Relaxed structures: Al

The outermost plane of Al on both faces of a (0001) film of Al was replaced by Co, Ge or In. The film has 5 atoms in its cell. They relaxed, at the in-plane lattice that an earlier step gave it.

A (0001) film of Al, about 12 Å thick, relaxed in PBE (VASP):
5
Lattice="2.8403 0 0 -1.4201 2.4597 0 0 0 22.4711" pbc="T T F"
Al 0 0 6.495
Al 0 1.64 8.874
Al 0 0 11.236
Al 1.42 0.82 13.597
Al 0 0 15.977

A (0001) film of Al, about 12 Å thick, relaxed in LDA (ABINIT):
5
Lattice="2.8403 0 0 -1.4201 2.4597 0 0 0 22.4711" pbc="T T F"
Al 0 0 6.622
Al 0 1.64 8.946
Al 0 0 11.236
Al 1.42 0.82 13.525
Al 0 0 15.849

A (0001) film of Al, about 12 Å thick, with Co for the outermost Al, spin-polarized, relaxed in PBE (VASP):
5
Lattice="2.8403 0 0 -1.4201 2.4597 0 0 0 22.4783" pbc="T T F"
Co 0 0 7.137
Al 0 1.64 8.894
Al 0 0 11.239
Al 1.42 0.82 13.584
Co 0 0 15.341

A (0001) film of Al, about 12 Å thick, with Ge for the outermost Al, relaxed in PBE (VASP):
5
Lattice="2.8403 0 0 -1.4201 2.4597 0 0 0 22.4783" pbc="T T F"
Ge 0 0 6.556
Al 0 1.64 8.887
Al 0 0 11.239
Al 1.42 0.82 13.592
Ge 0 0 15.923

A (0001) film of Al, about 12 Å thick, with In for the outermost Al, relaxed in PBE (VASP):
5
Lattice="2.8403 0 0 -1.4201 2.4597 0 0 0 22.4783" pbc="T T F"
In 0 0 5.982
Al 0 1.64 8.837
Al 0 0 11.239
Al 1.42 0.82 13.642
In 0 0 16.497

A (0001) film of Al, about 12 Å thick, with In for the outermost Al, relaxed in LDA (ABINIT):
5
Lattice="2.8403 0 0 -1.4201 2.4597 0 0 0 22.4783" pbc="T T F"
In 0 0 6.214
Al 0 1.64 8.909
Al 0 0 11.239
Al 1.42 0.82 13.569
In 0 0 16.264
